Relaxed structures: Rb2Sn2H5Br

Hydrostatic pressure was applied to Rb2Sn2H5Br. The atoms and the lattice relaxed at each pressure.

Rb2Sn2H5Br (P4/mmm), unstable to distortion according to a learned potential, relaxed in PBE (GPAW):
{"group": "P4/mmm", "cell": {"a": 4.571, "c": 10.805}, "sites": [["Br", "1b", 0, 0, 0.5], ["H", "1a", 0, 0, 0], ["H", "4i", 0, 0.5, 0.1753], ["Rb", "1c", 0.5, 0.5, 0], ["Rb", "1d", 0.5, 0.5, 0.5], ["Sn", "2g", 0, 0, 0.1894]]}

Rb2Sn2H5Br (P4/mmm), at 1 GPa, relaxed in PBE (GPAW):
{"group": "P4/mmm", "cell": {"a": 4.522, "c": 10.429}, "sites": [["Br", "1b", 0, 0, 0.5], ["H", "1a", 0, 0, 0], ["H", "4i", 0, 0.5, 0.1865], ["Rb", "1c", 0.5, 0.5, 0], ["Rb", "1d", 0.5, 0.5, 0.5], ["Sn", "2g", 0, 0, 0.1952]]}

Rb2Sn2H5Br (P4/mmm), at 2 GPa, relaxed in PBE (GPAW):
{"group": "P4/mmm", "cell": {"a": 4.473, "c": 10.241}, "sites": [["Br", "1b", 0, 0, 0.5], ["H", "1a", 0, 0, 0], ["H", "4i", 0, 0.5, 0.1923], ["Rb", "1c", 0.5, 0.5, 0], ["Rb", "1d", 0.5, 0.5, 0.5], ["Sn", "2g", 0, 0, 0.1982]]}

Rb2Sn2H5Br (P4/mmm), at 3 GPa, relaxed in PBE (GPAW):
{"group": "P4/mmm", "cell": {"a": 4.428, "c": 10.105}, "sites": [["Br", "1b", 0, 0, 0.5], ["H", "1a", 0, 0, 0], ["H", "4i", 0, 0.5, 0.1967], ["Rb", "1c", 0.5, 0.5, 0], ["Rb", "1d", 0.5, 0.5, 0.5], ["Sn", "2g", 0, 0, 0.2002]]}

Rb2Sn2H5Br (P4/mmm), at 4 GPa, relaxed in PBE (GPAW):
{"group": "P4/mmm", "cell": {"a": 4.388, "c": 9.995}, "sites": [["Br", "1b", 0, 0, 0.5], ["H", "1a", 0, 0, 0], ["H", "4i", 0, 0.5, 0.2002], ["Rb", "1c", 0.5, 0.5, 0], ["Rb", "1d", 0.5, 0.5, 0.5], ["Sn", "2g", 0, 0, 0.2016]]}
